Relaxed structures: BN

Biaxial strain was applied to BN in the (111) plane. Positive strain is tensile. The atoms and the rest of the lattice relaxed, so that the only stress is the imposed one.

BN (F-43m), -1% biaxial strain in the (111) plane, relaxed in PW91 (GPAW):
{"group": "R3m", "cell": {"a": 2.536, "c": 6.284}, "sites": [["B", "3a", 0, 0, 0.0001], ["N", "3a", 0, 0, 0.2499]]}

BN (F-43m), -1% biaxial strain in the (111) plane, relaxed in PBE (CP2K):
{"group": "R3m", "cell": {"a": 2.54, "c": 6.293}, "sites": [["B", "3a", 0, 0, 0.9999], ["N", "3a", 0, 0, 0.7501]]}

BN (F-43m), -0.5% biaxial strain in the (111) plane, relaxed in PBEsol (Quantum ESPRESSO):
{"group": "R3m", "cell": {"a": 2.538, "c": 6.253}, "sites": [["B", "3a", 0, 0, 0.0001], ["N", "3a", 0, 0, 0.2499]]}

BN (F-43m), -0.5% biaxial strain in the (111) plane, relaxed in PW91 (GPAW):
{"group": "R3m", "cell": {"a": 2.548, "c": 6.279}, "sites": [["B", "3a", 0, 0, 0], ["N", "3a", 0, 0, 0.75]]}

BN (F-43m), -0.5% biaxial strain in the (111) plane, relaxed in PBE (CP2K):
{"group": "R3m", "cell": {"a": 2.552, "c": 6.288}, "sites": [["B", "3a", 0, 0, 0], ["N", "3a", 0, 0, 0.25]]}

BN (F-43m), +0.5% biaxial strain in the (111) plane, relaxed in PBEsol (Quantum ESPRESSO):
{"group": "R3m", "cell": {"a": 2.563, "c": 6.243}, "sites": [["B", "3a", 0, 0, 0.9999], ["N", "3a", 0, 0, 0.2501]]}

BN (F-43m), +0.5% biaxial strain in the (111) plane, relaxed in PW91 (GPAW):
{"group": "R3m", "cell": {"a": 2.574, "c": 6.268}, "sites": [["B", "3a", 0, 0, 0], ["N", "3a", 0, 0, 0.75]]}

BN (F-43m), +0.5% biaxial strain in the (111) plane, relaxed in PBE (CP2K):
{"group": "R3m", "cell": {"a": 2.578, "c": 6.279}, "sites": [["B", "3a", 0, 0, 0], ["N", "3a", 0, 0, 0.25]]}

BN (F-43m), +1% biaxial strain in the (111) plane, relaxed in PW91 (GPAW):
{"group": "R3m", "cell": {"a": 2.587, "c": 6.263}, "sites": [["B", "3a", 0, 0, 0], ["N", "3a", 0, 0, 0.25]]}

BN (F-43m), +1% biaxial strain in the (111) plane, relaxed in PBE (CP2K):
{"group": "R3m", "cell": {"a": 2.591, "c": 6.274}, "sites": [["B", "3a", 0, 0, 0], ["N", "3a", 0, 0, 0.25]]}

BN (F-43m), +1% biaxial strain in the (111) plane, other dimensions held, relaxed in PBEsol (Quantum ESPRESSO):
{"group": "R3m", "cell": {"a": 2.576, "c": 6.248}, "sites": [["B", "3a", 0, 0, 0.0001], ["N", "3a", 0, 0, 0.7499]]}

BN (F-43m), +1% biaxial strain in the (111) plane, other dimensions held, relaxed in PW91 (GPAW):
{"group": "R3m", "cell": {"a": 2.587, "c": 6.274}, "sites": [["B", "3a", 0, 0, 0], ["N", "3a", 0, 0, 0.25]]}

BN (F-43m), +1% biaxial strain in the (111) plane, other dimensions held, relaxed in PBE (CP2K):
{"group": "R3m", "cell": {"a": 2.591, "c": 6.284}, "sites": [["B", "3a", 0, 0, 0], ["N", "3a", 0, 0, 0.25]]}
